Relaxed structures: YRe2SiC

A uniaxial stress strained YRe2SiC along [100]. Positive strain is tensile. Indices refer to the conventional cell of the ordered crystal (Cmcm). The atoms and the rest of the lattice relaxed, so that the only stress is the imposed one.

YRe2SiC (Cmcm), -1.5% uniaxial strain along [100], relaxed in PBEsol (GPAW):
{"group": "Cmcm", "cell": {"a": 3.855, "b": 10.841, "c": 7.27}, "sites": [["C", "4a", 0, 0, 0], ["Re", "8f", 0, 0.1735, 0.5607], ["Si", "4c", 0, 0.2632, 0.25], ["Y", "4c", 0, 0.4583, 0.75]]}

YRe2SiC (Cmcm), -0.75% uniaxial strain along [100], relaxed in PBEsol (GPAW):
{"group": "Cmcm", "cell": {"a": 3.885, "b": 10.815, "c": 7.25}, "sites": [["C", "4a", 0, 0, 0], ["Re", "8f", 0, 0.1738, 0.5612], ["Si", "4c", 0, 0.2638, 0.25], ["Y", "4c", 0, 0.4581, 0.75]]}

YRe2SiC (Cmcm), +0.75% uniaxial strain along [100], relaxed in PBEsol (GPAW):
{"group": "Cmcm", "cell": {"a": 3.943, "b": 10.768, "c": 7.212}, "sites": [["C", "4a", 0, 0, 0], ["Re", "8f", 0, 0.1743, 0.562], ["Si", "4c", 0, 0.265, 0.25], ["Y", "4c", 0, 0.4576, 0.75]]}

YRe2SiC (Cmcm), +1.5% uniaxial strain along [100], relaxed in PBEsol (GPAW):
{"group": "Cmcm", "cell": {"a": 3.973, "b": 10.748, "c": 7.193}, "sites": [["C", "4a", 0, 0, 0], ["Re", "8f", 0, 0.1746, 0.5624], ["Si", "4c", 0, 0.2656, 0.25], ["Y", "4c", 0, 0.4573, 0.75]]}

YRe2SiC (Cmcm), +1.5% uniaxial strain along [100], other dimensions held, relaxed in PBEsol (GPAW):
{"group": "Cmcm", "cell": {"a": 3.973, "b": 10.791, "c": 7.23}, "sites": [["C", "4a", 0, 0, 0], ["Re", "8f", 0, 0.1744, 0.5621], ["Si", "4c", 0, 0.2655, 0.25], ["Y", "4c", 0, 0.4574, 0.75]]}
